Relaxed structures: Mg2RuPt9

In Mg2RuPt9, one Pt atom in 18 (site 3 of 4) was replaced by Ag, Ir or Au. All runs used one cell of 24 atoms, in which the atoms and the lattice relaxed.

Ag substituting for Pt (site 3 of 4) in Mg2RuPt9 (P4/mmm), 1 in 18, relaxed in r2SCAN:
{"group": "I4mm", "cell": {"a": 5.538, "c": 23.705}, "sites": [["Ag", "2a", 0, 0, 0.8341], ["Mg", "4b", 0, 0.5, 0.1676], ["Mg", "4b", 0, 0.5, 0.3314], ["Pt", "2a", 0, 0, 0], ["Pt", "2a", 0, 0, 0.1656], ["Pt", "2a", 0, 0, 0.3331], ["Pt", "2a", 0, 0, 0.5019], ["Pt", "2a", 0, 0, 0.6668], ["Pt", "8c", 0.2482, 0.2482, 0.4192], ["Pt", "8c", 0.2498, 0.2498, 0.2489], ["Pt", "8c", 0.2499, 0.2499, 0.0821], ["Ru", "4b", 0, 0.5, 0.0001]]}

Ag substituting for Pt (site 3 of 4) in Mg2RuPt9 (P4/mmm), 1 in 18, relaxed in PBEsol:
{"group": "I4mm", "cell": {"a": 5.512, "c": 23.579}, "sites": [["Ag", "2a", 0, 0, 0.8341], ["Mg", "4b", 0, 0.5, 0.1676], ["Mg", "4b", 0, 0.5, 0.3315], ["Pt", "2a", 0, 0, 0], ["Pt", "2a", 0, 0, 0.1656], ["Pt", "2a", 0, 0, 0.3332], ["Pt", "2a", 0, 0, 0.5016], ["Pt", "2a", 0, 0, 0.6667], ["Pt", "8c", 0.2483, 0.2483, 0.4193], ["Pt", "8c", 0.2498, 0.2498, 0.2489], ["Pt", "8c", 0.2499, 0.2499, 0.0819], ["Ru", "4b", 0, 0.5, 0.0002]]}

Ag substituting for Pt (site 3 of 4) in Mg2RuPt9 (P4/mmm), 1 in 18, relaxed in r2SCAN+SOC:
{"group": "I4mm", "cell": {"a": 5.537, "c": 23.691}, "sites": [["Ag", "2a", 0, 0, 0.8341], ["Mg", "4b", 0, 0.5, 0.1675], ["Mg", "4b", 0, 0.5, 0.3315], ["Pt", "2a", 0, 0, 0.1655], ["Pt", "2a", 0, 0, 0.3333], ["Pt", "2a", 0, 0, 0.5018], ["Pt", "2a", 0, 0, 0.6667], ["Pt", "2a", 0, 0, 0], ["Pt", "8c", 0.2481, 0.2481, 0.4192], ["Pt", "8c", 0.2497, 0.2497, 0.2489], ["Pt", "8c", 0.2498, 0.2498, 0.082], ["Ru", "4b", 0, 0.5, 0.0001]]}

Ir substituting for Pt (site 3 of 4) in Mg2RuPt9 (P4/mmm), 1 in 18, relaxed in r2SCAN:
{"group": "I4mm", "cell": {"a": 5.519, "c": 23.649}, "sites": [["Ir", "2a", 0, 0, 0.8332], ["Mg", "4b", 0, 0.5, 0.1684], ["Mg", "4b", 0, 0.5, 0.3322], ["Pt", "2a", 0, 0, 0.1669], ["Pt", "2a", 0, 0, 0.3336], ["Pt", "2a", 0, 0, 0.499], ["Pt", "2a", 0, 0, 0.667], ["Pt", "2a", 0, 0, 0.9999], ["Pt", "8c", 0.2488, 0.2488, 0.9171], ["Pt", "8c", 0.2495, 0.2495, 0.5817], ["Pt", "8c", 0.2497, 0.2497, 0.7511], ["Ru", "4b", 0, 0.5, 0.4999]]}

Ir substituting for Pt (site 3 of 4) in Mg2RuPt9 (P4/mmm), 1 in 18, relaxed in PBEsol:
{"group": "I4mm", "cell": {"a": 5.494, "c": 23.52}, "sites": [["Ir", "2a", 0, 0, 0.8334], ["Mg", "4b", 0, 0.5, 0.1683], ["Mg", "4b", 0, 0.5, 0.3323], ["Pt", "2a", 0, 0, 0.1667], ["Pt", "2a", 0, 0, 0.3337], ["Pt", "2a", 0, 0, 0.4991], ["Pt", "2a", 0, 0, 0.6668], ["Pt", "2a", 0, 0, 0], ["Pt", "8c", 0.2488, 0.2488, 0.9174], ["Pt", "8c", 0.2496, 0.2496, 0.5815], ["Pt", "8c", 0.2497, 0.2497, 0.751], ["Ru", "4b", 0, 0.5, 0.4999]]}

Ir substituting for Pt (site 3 of 4) in Mg2RuPt9 (P4/mmm), 1 in 18, relaxed in r2SCAN+SOC:
{"group": "I4mm", "cell": {"a": 5.52, "c": 23.614}, "sites": [["Ir", "2a", 0, 0, 0.8333], ["Mg", "4b", 0, 0.5, 0.1684], ["Mg", "4b", 0, 0.5, 0.3322], ["Pt", "2a", 0, 0, 0.1667], ["Pt", "2a", 0, 0, 0.3337], ["Pt", "2a", 0, 0, 0.4991], ["Pt", "2a", 0, 0, 0.6668], ["Pt", "2a", 0, 0, 0.9999], ["Pt", "8c", 0.2488, 0.2488, 0.9172], ["Pt", "8c", 0.2496, 0.2496, 0.5817], ["Pt", "8c", 0.2497, 0.2497, 0.751], ["Ru", "4b", 0, 0.5, 0.4999]]}

Au substituting for Pt (site 3 of 4) in Mg2RuPt9 (P4/mmm), 1 in 18, relaxed in r2SCAN:
{"group": "I4mm", "cell": {"a": 5.543, "c": 23.682}, "sites": [["Au", "2a", 0, 0, 0.8338], ["Mg", "4b", 0, 0.5, 0.1676], ["Mg", "4b", 0, 0.5, 0.3315], ["Pt", "2a", 0, 0, 0.0002], ["Pt", "2a", 0, 0, 0.1659], ["Pt", "2a", 0, 0, 0.3332], ["Pt", "2a", 0, 0, 0.5014], ["Pt", "2a", 0, 0, 0.6665], ["Pt", "8c", 0.2483, 0.2483, 0.4192], ["Pt", "8c", 0.2494, 0.2494, 0.2488], ["Pt", "8c", 0.2499, 0.2499, 0.0821], ["Ru", "4b", 0, 0.5, 0.0003]]}

Au substituting for Pt (site 3 of 4) in Mg2RuPt9 (P4/mmm), 1 in 18, relaxed in PBEsol:
{"group": "I4mm", "cell": {"a": 5.516, "c": 23.558}, "sites": [["Au", "2a", 0, 0, 0.8339], ["Mg", "4b", 0, 0.5, 0.1676], ["Mg", "4b", 0, 0.5, 0.3316], ["Pt", "2a", 0, 0, 0.0002], ["Pt", "2a", 0, 0, 0.1658], ["Pt", "2a", 0, 0, 0.3333], ["Pt", "2a", 0, 0, 0.5012], ["Pt", "2a", 0, 0, 0.6664], ["Pt", "8c", 0.2484, 0.2484, 0.4193], ["Pt", "8c", 0.2494, 0.2494, 0.2489], ["Pt", "8c", 0.2499, 0.2499, 0.0819], ["Ru", "4b", 0, 0.5, 0.0003]]}

Au substituting for Pt (site 3 of 4) in Mg2RuPt9 (P4/mmm), 1 in 18, relaxed in r2SCAN+SOC:
{"group": "I4mm", "cell": {"a": 5.541, "c": 23.664}, "sites": [["Au", "2a", 0, 0, 0.8339], ["Mg", "4b", 0, 0.5, 0.1676], ["Mg", "4b", 0, 0.5, 0.3315], ["Pt", "2a", 0, 0, 0.0002], ["Pt", "2a", 0, 0, 0.1658], ["Pt", "2a", 0, 0, 0.3333], ["Pt", "2a", 0, 0, 0.5013], ["Pt", "2a", 0, 0, 0.6664], ["Pt", "8c", 0.2483, 0.2483, 0.4192], ["Pt", "8c", 0.2494, 0.2494, 0.2489], ["Pt", "8c", 0.2498, 0.2498, 0.082], ["Ru", "4b", 0, 0.5, 0.0003]]}
